Relaxed structures: Hf

Films of Hf with (10-10) faces were cut to different thicknesses. Each has the bulk's composition, and bare surfaces. The in-plane lattice was held at the bulk's, and all atoms relaxed.

The (10-10) surface of Hf (P63/mmc), 8.3 Å film, relaxed in PBE (VASP):
6
Lattice="3.2012 0 0 0 5.0537 0 0 0 19.4691" pbc="T T F"
Hf 1.601 3.79 6.616
Hf 0 1.263 7.496
Hf 0 3.79 9.245
Hf 1.601 1.263 10.224
Hf 1.601 3.79 11.973
Hf 0 1.263 12.853

The (10-10) surface of Hf (P63/mmc), 11.1 Å film, relaxed in PBE (VASP):
8
Lattice="3.2012 0 0 0 5.0537 0 0 0 22.2415" pbc="T T F"
Hf 1.601 3.79 6.605
Hf 0 1.263 7.478
Hf 0 3.79 9.251
Hf 1.601 1.263 10.211
Hf 1.601 3.79 12.03
Hf 0 1.263 12.991
Hf 0 3.79 14.763
Hf 1.601 1.263 15.636

The (10-10) surface of Hf (P63/mmc), 13.9 Å film, relaxed in PBE (VASP):
10
Lattice="3.2012 0 0 0 5.0537 0 0 0 25.014" pbc="T T F"
Hf 1.601 3.79 6.609
Hf 0 1.263 7.479
Hf 0 3.79 9.238
Hf 1.601 1.263 10.204
Hf 1.601 3.79 12.042
Hf 0 1.263 12.972
Hf 0 3.79 14.81
Hf 1.601 1.263 15.776
Hf 1.601 3.79 17.535
Hf 0 1.263 18.405

The (10-10) surface of Hf (P63/mmc), 16.6 Å film, relaxed in PBE (VASP):
12
Lattice="3.2012 0 0 0 5.0537 0 0 0 27.7864" pbc="T T F"
Hf 1.601 3.79 6.611
Hf 0 1.263 7.48
Hf 0 3.79 9.246
Hf 1.601 1.263 10.203
Hf 1.601 3.79 12.035
Hf 0 1.263 12.967
Hf 0 3.79 14.82
Hf 1.601 1.263 15.751
Hf 1.601 3.79 17.583
Hf 0 1.263 18.541
Hf 0 3.79 20.306
Hf 1.601 1.263 21.176
